Crystal record: MgZnSc4Se8 (F-43m)

MgZnSc4Se8 was modelled from MgSc2Se4 (Fd-3m) by replacing 50% of the Mg by Zn in an ordered pattern.

Method
PBEsol: plane-wave DFT (ABINIT), gave the structure
PBE0: hybrid DFT (VASP), at the PBEsol geometry
PET-OMat-S: machine-learned potential, relaxed for itself
SCAN: meta-GGA DFT (VASP), at the PBEsol geometry

Computing times, on virtual CPUs of a shared server
Method | k-points | One run
PBEsol (ABINIT) | 4×4×4 | 9.8 min on 12 CPUs
SCAN (VASP) | 4×4×4 | not given
PBE0 (VASP) | 2×2×2 | not given
PET-OMat-S | n/a | under 1 s on 1 CPU
One run is the wall time to compute the 14-atom cell from scratch, at fixed geometry with those k-points, plus any analysis of its bands, orbitals and charges, which differs between methods.

Structure
Cubic, F-43m (No. 216), with a = 11.001 Å
Zn 4d (1/4, 1/4, 3/4)
Mg 4b (0, 0, 1/2)
Sc 16e (0.1249, 0.1249, 0.1249)
Se 16e (0.1205, 0.1205, 0.8795), 16e (0.1328, 0.1328, 0.3672)

Mg has 4 Se at 2.53 Å; Sc has 6 Se at 2.67 to 2.70 Å; Zn has 4 Se at 2.47 Å.

Properties
Band gap (eV): PBEsol gives 0.42, PBE0 gives 2.15, SCAN gives 0.92
Formation energy (eV/atom): PBEsol gives −1.482, PET-OMat-S gives −1.485
Volume per atom (Å³): PBEsol gives 23.77, PET-OMat-S gives 24.83
Bulk modulus (GPa): PET-OMat-S gives 58

In PBEsol the gap is direct; the valence edge is mainly Se p; the conduction edge is mainly Sc d.

Stability
At 0 K, PET-OMat-S finds no imaginary vibration at the zone centre.